Relaxed structures: Zn2Ni12CuAg

Biaxial strain was applied to Zn2Ni12CuAg in the (001) plane. Positive strain is tensile. Indices refer to the conventional cell of the ordered crystal (Cmmm). The atoms and the rest of the lattice relaxed, so that the only stress is the imposed one.

Zn2Ni12CuAg (Cmmm), spin-polarized, relaxed in PBEsol (VASP):
{"group": "Cmmm", "cell": {"a": 6.995, "b": 10.104, "c": 5.026}, "sites": [["Ag", "2d", 0, 0, 0.5], ["Cu", "2b", 0, 0.5, 0], ["Ni", "4i", 0, 0.2483, 0], ["Ni", "4j", 0, 0.2519, 0.5], ["Ni", "16r", 0.2435, 0.369, 0.2456], ["Zn", "2a", 0, 0, 0], ["Zn", "2c", 0, 0.5, 0.5]]}

Zn2Ni12CuAg (Cmmm), -0.75% biaxial strain in the (001) plane, spin-polarized, relaxed in PBEsol (VASP):
{"group": "Cmmm", "cell": {"a": 6.943, "b": 10.028, "c": 5.06}, "sites": [["Ag", "2d", 0, 0, 0.5], ["Cu", "2b", 0, 0.5, 0], ["Ni", "4i", 0, 0.2483, 0], ["Ni", "4j", 0, 0.2521, 0.5], ["Ni", "16r", 0.2435, 0.3693, 0.2452], ["Zn", "2a", 0, 0, 0], ["Zn", "2c", 0, 0.5, 0.5]]}

Zn2Ni12CuAg (Cmmm), -1.5% biaxial strain in the (001) plane, spin-polarized, relaxed in PBEsol (VASP):
{"group": "Cmmm", "cell": {"a": 6.89, "b": 9.952, "c": 5.098}, "sites": [["Ag", "2d", 0, 0, 0.5], ["Cu", "2b", 0, 0.5, 0], ["Ni", "4i", 0, 0.2483, 0], ["Ni", "4j", 0, 0.2523, 0.5], ["Ni", "16r", 0.2436, 0.3697, 0.2448], ["Zn", "2a", 0, 0, 0], ["Zn", "2c", 0, 0.5, 0.5]]}

Zn2Ni12CuAg (Cmmm), -2.25% biaxial strain in the (001) plane, spin-polarized, relaxed in PBEsol (VASP):
{"group": "Cmmm", "cell": {"a": 6.838, "b": 9.877, "c": 5.14}, "sites": [["Ag", "2d", 0, 0, 0.5], ["Cu", "2b", 0, 0.5, 0], ["Ni", "4i", 0, 0.2484, 0], ["Ni", "4j", 0, 0.2525, 0.5], ["Ni", "16r", 0.2436, 0.37, 0.2444], ["Zn", "2a", 0, 0, 0], ["Zn", "2c", 0, 0.5, 0.5]]}

Zn2Ni12CuAg (Cmmm), -2.25% biaxial strain in the (001) plane, other dimensions held, spin-polarized, relaxed in PBEsol (VASP):
{"group": "Cmmm", "cell": {"a": 6.838, "b": 9.877, "c": 5.026}, "sites": [["Ag", "2d", 0, 0, 0.5], ["Cu", "2b", 0, 0.5, 0], ["Ni", "4i", 0, 0.2482, 0], ["Ni", "4j", 0, 0.2521, 0.5], ["Ni", "16r", 0.2436, 0.3699, 0.2451], ["Zn", "2a", 0, 0, 0], ["Zn", "2c", 0, 0.5, 0.5]]}
